Relaxed structures: TiO2

Films of TiO2 with (110) faces were cut to different thicknesses. Each has the bulk's composition, and bare surfaces. The in-plane lattice was held at the bulk's, and all atoms relaxed.

The (110) surface of TiO2 (I41/amd), 9.3 Å film, relaxed in PBEsol:
21
Lattice="5.4697 0.0001 0 -2.5981 4.6552 0 0 0 20.9968" pbc="T T F"
O 4.253 0.96 6.36
O -1.382 3.696 6.36
Ti 2.735 0 6.776
Ti -1.299 2.328 7.617
O 2.361 1.374 7.845
O 0.511 3.281 7.845
O -0.279 1.361 9.126
O 3.15 3.294 9.126
Ti 1.436 2.328 9.242
Ti 0 0 10.498
O 1.738 0.97 10.498
O 1.134 3.686 10.498
Ti 2.735 0 11.755
O 4.458 0.952 11.87
O -1.586 3.703 11.87
O 2.409 1.288 13.152
O 0.463 3.368 13.152
Ti -1.299 2.328 13.379
Ti 1.436 2.328 14.221
O -0.178 1.539 14.637
O 3.05 3.116 14.637

The (110) surface of TiO2 (I41/amd), 12.0 Å film, relaxed in PBEsol:
27
Lattice="5.4697 0.0001 0 -2.5981 4.6552 0 0 0 23.6624" pbc="T T F"
O 4.251 0.958 6.353
O -1.38 3.698 6.353
Ti 2.735 0 6.786
Ti -1.299 2.328 7.598
O 2.364 1.377 7.851
O 0.508 3.278 7.851
O -0.277 1.357 9.114
O 3.149 3.298 9.114
Ti 1.436 2.328 9.271
Ti 0 0 10.442
O 1.74 0.963 10.509
O 1.132 3.692 10.509
Ti 2.735 0 11.831
O 4.461 0.963 11.831
O -1.589 3.692 11.831
O 2.438 1.353 13.153
Ti -1.299 2.328 13.221
O 0.434 3.303 13.153
Ti 1.436 2.328 14.391
O -0.29 1.379 14.549
O 3.161 3.276 14.549
O 1.757 1.039 15.811
O 1.114 3.617 15.811
Ti 0 0 16.064
Ti 2.735 0 16.876
O 4.346 0.788 17.31
O -1.474 3.867 17.31
